Relaxed structures: GaAsS3Se

One point defect at a time was put into GaAsS3Se: Se-on-S antisite (site 2 of 3); Se-on-S antisite (site 3 of 3); As vacancy. The perfect cell has 36 atoms. Its lattice was held, and the atoms relaxed.

GaAsS3Se (P1), relaxed in PBEsol (GPAW):
36
Lattice="2.7393 8.2951 -4.724 2.771 -8.5138 -4.6564 -5.4436 -0.2058 -9.3225" pbc="T T T"
S -1.163 -1.799 -15.118
S -1.173 3.804 -15.141
Se 1.311 -1.504 -12.988
S -1.32 -4.526 -12.782
S -1.33 1.077 -12.805
S -1.341 6.68 -12.828
As -2.674 -0.236 -11.662
As 2.803 -0.242 -11.691
As -2.684 5.367 -11.685
As -2.663 -5.838 -11.64
S -1.416 -7.216 -10.47
S -1.427 -1.613 -10.493
S 1.554 1.105 -10.468
S -1.437 3.99 -10.515
S 1.564 -4.498 -10.446
S -3.923 1.111 -10.439
Ga 5.497 -0.229 -9.375
Ga 0.01 5.38 -9.369
Ga 0.031 -5.826 -9.324
Ga 0.02 -0.223 -9.346
Se -1.439 -4.196 -8.287
Se -1.45 1.407 -8.31
Se 4.027 1.4 -8.338
S 1.386 3.981 -8.155
S 1.408 -7.225 -8.11
S 1.397 -1.622 -8.132
As 0.053 -2.934 -6.99
As 0.043 2.669 -7.012
S 1.279 6.895 -5.865
S 1.3 -4.311 -5.82
S -1.196 -1.587 -5.767
S 1.29 1.292 -5.843
Ga 2.747 -2.922 -4.674
Ga 2.737 2.681 -4.696
Se 1.267 4.311 -3.66
Se 1.277 -1.292 -3.637

A neutral Se-on-S antisite (site 2 of 3) in GaAsS3Se (P1), 36-atom cell, relaxed in r2SCAN (VASP):
36
Lattice="2.8308 8.5515 -4.6188 2.8341 -8.7849 -4.5836 -5.6776 -0.2393 -9.1929" pbc="T T T"
S -1.313 -1.906 -14.973
S -1.322 3.806 -14.924
Se -1.393 -4.718 -12.662
Se 1.413 -1.647 -12.674
S -1.515 6.835 -12.678
S -1.531 1.067 -12.627
As 2.84 -0.255 -11.472
As -2.837 -0.249 -11.477
As -2.829 5.543 -11.512
As -2.83 -6.074 -11.436
S -1.528 -7.377 -10.261
S 1.522 -4.738 -10.293
S -1.521 -1.554 -10.324
S -4.154 1.06 -10.321
S 1.519 1.057 -10.322
S -1.52 4.241 -10.34
Ga -0.01 -6.037 -9.178
Ga -0.011 -0.236 -9.206
Ga -0.004 5.547 -9.211
Se -1.424 -4.418 -8.084
Se 4.247 1.345 -8.08
Se -1.421 1.371 -8.095
S 1.314 -7.491 -8.005
S 1.3 -1.704 -8.038
S 1.306 4.075 -8.04
As -0.001 -3.023 -6.882
As 0.007 2.753 -6.883
S 1.335 -4.305 -5.731
S -1.318 -1.712 -5.723
S 1.321 1.444 -5.734
S 1.324 7.224 -5.743
Ga 2.844 -2.957 -4.641
Ga 2.826 2.764 -4.607
Se 1.416 -1.387 -3.505
Se 1.417 4.379 -3.504
Ga 0.002 -0.003 -0.01

A neutral Se-on-S antisite (site 2 of 3) in GaAsS3Se (P1), 36-atom cell, relaxed in PBEsol (GPAW):
36
Lattice="2.7393 8.2951 -4.724 2.771 -8.5138 -4.6564 -5.4436 -0.2058 -9.3225" pbc="T T T"
S -1.174 -1.744 -15.185
S -1.174 3.788 -15.135
Se 1.317 -1.524 -12.957
Se -1.187 -4.544 -12.853
S -1.324 6.674 -12.855
S -1.332 1.073 -12.802
As -2.682 -0.235 -11.664
As 2.801 -0.242 -11.675
As -2.687 5.394 -11.703
As -2.663 -5.873 -11.614
S -1.436 -1.613 -10.494
S 1.546 1.108 -10.462
S -1.459 4.018 -10.499
S -1.433 -7.251 -10.421
S 1.562 -4.513 -10.427
S -3.914 1.122 -10.433
Ga 0.009 -0.222 -9.35
Ga 5.502 -0.218 -9.373
Ga 0.02 5.383 -9.358
Ga 0.02 -5.841 -9.31
Se -1.456 -4.199 -8.297
Se -1.455 1.41 -8.308
Se 4.02 1.376 -8.31
S 1.405 -7.228 -8.094
S 1.381 -1.623 -8.139
S 1.388 3.972 -8.148
As 0.036 -2.936 -7
As 0.042 2.662 -7.003
S 1.285 6.898 -5.858
S 1.303 -4.291 -5.835
S -1.205 -1.583 -5.771
S 1.284 1.284 -5.831
Ga 2.754 -2.875 -4.726
Ga 2.732 2.678 -4.688
Se 1.266 4.314 -3.657
Se 1.272 -1.287 -3.646

A neutral Se-on-S antisite (site 3 of 3) in GaAsS3Se (P1), 36-atom cell, relaxed in r2SCAN (VASP):
36
Lattice="2.8308 8.5515 -4.6188 2.8341 -8.7849 -4.5836 -5.6776 -0.2393 -9.1929" pbc="T T T"
S -1.36 3.84 -14.954
S -1.312 -1.942 -14.919
Se 1.441 -1.638 -12.693
S -1.537 6.838 -12.65
S -1.547 -4.701 -12.625
S -1.532 1.068 -12.63
As -2.873 -6.018 -11.495
As 2.865 -0.253 -11.471
As -2.835 -0.247 -11.472
As -2.835 5.523 -11.489
Se -1.53 -7.469 -10.269
S 1.539 -4.724 -10.313
S -1.511 -1.559 -10.334
S -4.147 1.053 -10.299
S 1.52 1.053 -10.343
S -1.516 4.219 -10.338
Ga 0.05 -6.03 -9.156
Ga -0.004 -0.237 -9.215
Ga 5.657 -0.232 -9.2
Ga 0.005 5.529 -9.227
Se 4.219 1.392 -8.152
Se -1.39 -4.42 -8.086
Se -1.411 1.38 -8.111
S 1.323 4.073 -8.052
S 1.366 -7.483 -7.966
S 1.315 -1.689 -8.036
As 0.011 -3.006 -6.884
As 0.02 2.756 -6.895
S 1.326 -4.306 -5.727
S -1.318 -1.708 -5.728
S 1.325 1.447 -5.736
S 1.326 7.215 -5.73
Ga 2.831 -2.987 -4.603
Ga 2.829 2.77 -4.612
Se 1.415 -1.386 -3.494
Se 1.413 4.371 -3.495

A neutral Se-on-S antisite (site 3 of 3) in GaAsS3Se (P1), 36-atom cell, relaxed in PBEsol (GPAW):
36
Lattice="2.7393 8.2951 -4.724 2.771 -8.5138 -4.6564 -5.4436 -0.2058 -9.3225" pbc="T T T"
S -1.22 3.827 -15.185
S -1.157 -1.789 -15.133
Se 1.265 0.937 -15.088
Se 1.35 -1.481 -13.006
S -1.328 -4.513 -12.791
S -1.33 1.055 -12.826
S -1.345 6.663 -12.841
As -2.691 -5.819 -11.659
As -2.681 -0.231 -11.66
As 2.835 -0.23 -11.671
As -2.689 5.36 -11.69
S 1.56 -4.51 -10.451
S -1.425 -1.617 -10.508
S 1.538 1.11 -10.493
S -1.445 3.985 -10.512
S -3.917 1.109 -10.415
Ga 0.012 -0.22 -9.363
Ga 5.488 -0.225 -9.36
Ga 0.023 5.368 -9.387
Ga 0.079 -5.851 -9.277
Se 4.009 1.426 -8.381
Se -1.407 -4.21 -8.278
Se -1.45 1.418 -8.328
S 1.393 3.985 -8.155
S 1.399 -1.597 -8.138
S 1.472 -7.208 -8.033
As 0.055 -2.908 -6.997
As 0.047 2.666 -7.019
S 1.295 -4.284 -5.82
S -1.214 -1.572 -5.784
S 1.286 1.288 -5.844
S 1.272 6.884 -5.839
Ga 2.749 -2.9 -4.676
Ga 2.744 2.68 -4.71
Se 1.264 4.293 -3.655
Se 1.27 -1.285 -3.634

A neutral As vacancy in GaAsS3Se (P1), 36-atom cell, spin-polarized, relaxed in r2SCAN (VASP):
35
Lattice="2.8308 8.5515 -4.6188 2.8341 -8.7849 -4.5836 -5.6776 -0.2393 -9.1929" pbc="T T T"
S -1.4 -2.06 -14.973
S -0.613 3.028 -14.89
S 0.827 1.569 -14.629
Ga -2.793 -8.841 -13.809
Ga -2.55 2.331 -13.782
S -1.878 -5.476 -13.259
S -1.474 0.619 -12.732
Se 1.385 -1.601 -12.57
S -1.532 7.091 -12.524
As -2.819 -0.552 -11.498
As -2.765 5.574 -11.53
As 2.769 -0.123 -11.419
S -4.033 0.959 -10.521
S 1.446 1.197 -10.291
S -1.503 4.307 -10.278
S 1.432 -4.695 -10.241
S -1.456 -1.639 -10.201
S 4.109 -1.36 -10.19
Ga -0.066 -0.128 -9.184
Ga -0.205 -5.887 -9.098
Ga -0.006 5.63 -9.121
S 1.182 -7.375 -8.028
Se -1.574 -4.221 -8.03
S 1.25 -1.551 -7.983
Se -1.467 1.462 -8.028
S 1.281 4.149 -7.927
As -0.114 -2.839 -6.881
As -0.017 2.805 -6.781
S 1.145 -4.305 -5.918
S 1.4 1.487 -5.731
S -1.363 -1.571 -5.611
Ga 2.836 -3.272 -4.768
Se 1.965 -6.424 -3.84
Se 1.73 4.326 -3.698
Se 1.479 -1.892 -3.316

A neutral As vacancy in GaAsS3Se (P1), 36-atom cell, spin-polarized, relaxed in PBEsol (GPAW):
35
Lattice="2.7393 8.2951 -4.724 2.771 -8.5138 -4.6564 -5.4436 -0.2058 -9.3225" pbc="T T T"
S -1.238 -1.864 -15.136
S -0.512 3.03 -15.146
S 0.817 1.458 -14.903
Ga -2.636 -8.52 -13.959
Ga -2.445 2.321 -13.997
S -1.723 -5.292 -13.355
Se 1.312 -1.502 -12.858
S -1.302 0.632 -12.924
S -1.35 6.927 -12.689
As -2.696 -0.488 -11.654
As -2.632 5.431 -11.7
As 2.762 -0.123 -11.642
S -3.754 1.085 -10.523
S 1.496 1.244 -10.48
S 1.458 -4.476 -10.439
S -1.352 -1.693 -10.415
S 4.048 -1.423 -10.398
S -1.448 4.065 -10.446
Ga -0.01 -0.129 -9.384
Ga 0.027 5.453 -9.303
Ga -0.112 -5.725 -9.249
Se -1.477 1.483 -8.302
Se -1.582 -4.097 -8.215
S 1.328 -7.156 -8.15
S 1.341 -1.505 -8.13
S 1.377 4.03 -8.074
As -0.087 -2.741 -7.017
As 0.017 2.707 -6.946
S 1.081 -4.254 -5.962
S 1.372 1.342 -5.863
S -1.307 -1.429 -5.741
Ga 2.746 -3.128 -4.811
Se 1.815 -6.19 -3.837
Se 1.538 4.244 -3.779
Se 1.302 -1.79 -3.391
